Relaxed structures: Ba2ZrTiO6

One point defect at a time was put into Ba2ZrTiO6: Zr vacancy; Ti vacancy; Ba vacancy. The perfect cell has 40 atoms. Its lattice was held, and the atoms relaxed.

A neutral Zr vacancy in Ba2ZrTiO6 (Fm-3m), 40-atom cell, spin-polarized, relaxed in r2SCAN (VASP):
{"group": "Pm-3m", "cell": {"a": 8.196}, "sites": [["Ba", "8g", 0.2416, 0.2416, 0.2416], ["O", "6e", 0, 0, 0.2709], ["O", "6f", 0.2571, 0.5, 0.5], ["O", "12h", 0, 0.244, 0.5], ["Ti", "1b", 0.5, 0.5, 0.5], ["Ti", "3d", 0, 0, 0.5], ["Zr", "3c", 0, 0.5, 0.5]]}

A neutral Zr vacancy in Ba2ZrTiO6 (Fm-3m), 40-atom cell, spin-polarized, relaxed in PBEsol (VASP):
{"group": "Pm-3m", "cell": {"a": 8.146}, "sites": [["Ba", "8g", 0.2399, 0.2399, 0.2399], ["O", "6e", 0, 0, 0.27], ["O", "6f", 0.2571, 0.5, 0.5], ["O", "12h", 0, 0.2441, 0.5], ["Ti", "1b", 0.5, 0.5, 0.5], ["Ti", "3d", 0, 0, 0.5], ["Zr", "3c", 0, 0.5, 0.5]]}

A neutral Ba vacancy in Ba2ZrTiO6 (Fm-3m), 40-atom cell, spin-polarized, relaxed in r2SCAN (VASP):
{"group": "P-43m", "cell": {"a": 8.196}, "sites": [["Ba", "1a", 0, 0, 0], ["Ba", "3c", 0, 0.5, 0.5], ["Ba", "3d", 0, 0, 0.5], ["O", "12i", 0.0052, 0.2497, 0.7503], ["O", "12i", 0.2438, 0.2438, 0.5095], ["Ti", "4e", 0.2535, 0.2535, 0.7465], ["Zr", "4e", 0.2545, 0.2545, 0.2545]]}
